Relaxed structures: CdSn2O3

In CdSn2O3, every Cd atom was replaced by Mg, Cu or Zn. Each began in the structure of CdSn2O3, and the atoms and the lattice relaxed within its symmetry.

CdSn2O3 (P4mm), unstable to distortion according to a learned potential, relaxed in rev-vdW-DF2 (VASP):
{"group": "P4mm", "cell": {"a": 3.94, "c": 13.802}, "sites": [["Cd", "1a", 0, 0, 0.0764], ["Cd", "1a", 0, 0, 0.4033], ["O", "2c", 0, 0.5, 0.0028], ["O", "2c", 0, 0.5, 0.3296], ["O", "2c", 0, 0.5, 0.6644], ["Sn", "1a", 0, 0, 0.7532], ["Sn", "1b", 0.5, 0.5, 0.2556], ["Sn", "1b", 0.5, 0.5, 0.5881], ["Sn", "1b", 0.5, 0.5, 0.9297]]}

CdSn2O3 (P4mm), unstable to distortion according to a learned potential, relaxed in r2SCAN+D3(BJ) (VASP):
{"group": "P4mm", "cell": {"a": 3.858, "c": 13.708}, "sites": [["Cd", "1a", 0, 0, 0.0796], ["Cd", "1a", 0, 0, 0.4071], ["O", "2c", 0, 0.5, 0.0004], ["O", "2c", 0, 0.5, 0.3274], ["O", "2c", 0, 0.5, 0.6649], ["Sn", "1a", 0, 0, 0.7558], ["Sn", "1b", 0.5, 0.5, 0.2549], ["Sn", "1b", 0.5, 0.5, 0.5885], ["Sn", "1b", 0.5, 0.5, 0.9287]]}

MgSn2O3 (P4mm), unstable to distortion according to a learned potential, relaxed in rev-vdW-DF2 (VASP):
{"group": "P4mm", "cell": {"a": 3.87, "c": 14.39}, "sites": [["Mg", "1a", 0, 0, 0.0393], ["Mg", "1a", 0, 0, 0.3738], ["O", "2c", 0, 0.5, 0.0067], ["O", "2c", 0, 0.5, 0.3402], ["O", "2c", 0, 0.5, 0.6733], ["Sn", "1a", 0, 0, 0.7569], ["Sn", "1b", 0.5, 0.5, 0.2633], ["Sn", "1b", 0.5, 0.5, 0.5956], ["Sn", "1b", 0.5, 0.5, 0.9308]]}

MgSn2O3 (P4mm), unstable to distortion according to a learned potential, relaxed in r2SCAN+D3(BJ) (VASP):
{"group": "P4mm", "cell": {"a": 3.821, "c": 14.23}, "sites": [["Mg", "1a", 0, 0, 0.0403], ["Mg", "1a", 0, 0, 0.3746], ["O", "2c", 0, 0.5, 0.0056], ["O", "2c", 0, 0.5, 0.3389], ["O", "2c", 0, 0.5, 0.6739], ["Sn", "1a", 0, 0, 0.7588], ["Sn", "1b", 0.5, 0.5, 0.2625], ["Sn", "1b", 0.5, 0.5, 0.5967], ["Sn", "1b", 0.5, 0.5, 0.9304]]}

ZnSn2O3 (P4mm), unstable to distortion according to a learned potential, relaxed in r2SCAN+D3(BJ) (VASP):
{"group": "P4mm", "cell": {"a": 3.826, "c": 13.889}, "sites": [["O", "2c", 0, 0.5, 0.0108], ["O", "2c", 0, 0.5, 0.3388], ["O", "2c", 0, 0.5, 0.6684], ["Sn", "1a", 0, 0, 0.754], ["Sn", "1b", 0.5, 0.5, 0.2595], ["Sn", "1b", 0.5, 0.5, 0.5882], ["Sn", "1b", 0.5, 0.5, 0.9326], ["Zn", "1a", 0, 0, 0.0506], ["Zn", "1a", 0, 0, 0.3789]]}

CuSn2O3 (P4mm), held on the lattice of CdSn2O3, relaxed in rev-vdW-DF2 (VASP):
{"group": "P4mm", "cell": {"a": 3.94, "c": 13.808}, "sites": [["Cu", "1a", 0, 0, 0.0416], ["Cu", "1a", 0, 0, 0.3714], ["O", "2c", 0, 0.5, 0.0181], ["O", "2c", 0, 0.5, 0.35], ["O", "2c", 0, 0.5, 0.662], ["Sn", "1a", 0, 0, 0.7435], ["Sn", "1b", 0.5, 0.5, 0.2671], ["Sn", "1b", 0.5, 0.5, 0.5775], ["Sn", "1b", 0.5, 0.5, 0.9388]]}

CuSn2O3 (P4mm), held on the lattice of CdSn2O3, relaxed in r2SCAN+D3(BJ) (VASP):
{"group": "P4mm", "cell": {"a": 3.856, "c": 13.721}, "sites": [["Cu", "1a", 0, 0, 0.0411], ["Cu", "1a", 0, 0, 0.3686], ["O", "2c", 0, 0.5, 0.0156], ["O", "2c", 0, 0.5, 0.3459], ["O", "2c", 0, 0.5, 0.6675], ["Sn", "1a", 0, 0, 0.7503], ["Sn", "1b", 0.5, 0.5, 0.2627], ["Sn", "1b", 0.5, 0.5, 0.5829], ["Sn", "1b", 0.5, 0.5, 0.9363]]}
